Relaxed structures: TiRu

In TiRu, every Ru atom was replaced by Co, Cu or Pt. Each began in the structure of TiRu, and the atoms and the lattice relaxed within its symmetry.

TiCu (Pm-3m), held on the lattice of TiRu, spin-polarized, relaxed in PBE (VASP):
{"group": "Pm-3m", "cell": {"a": 3.081}, "sites": [["Cu", "1b", 0.5, 0.5, 0.5], ["Ti", "1a", 0, 0, 0]]}
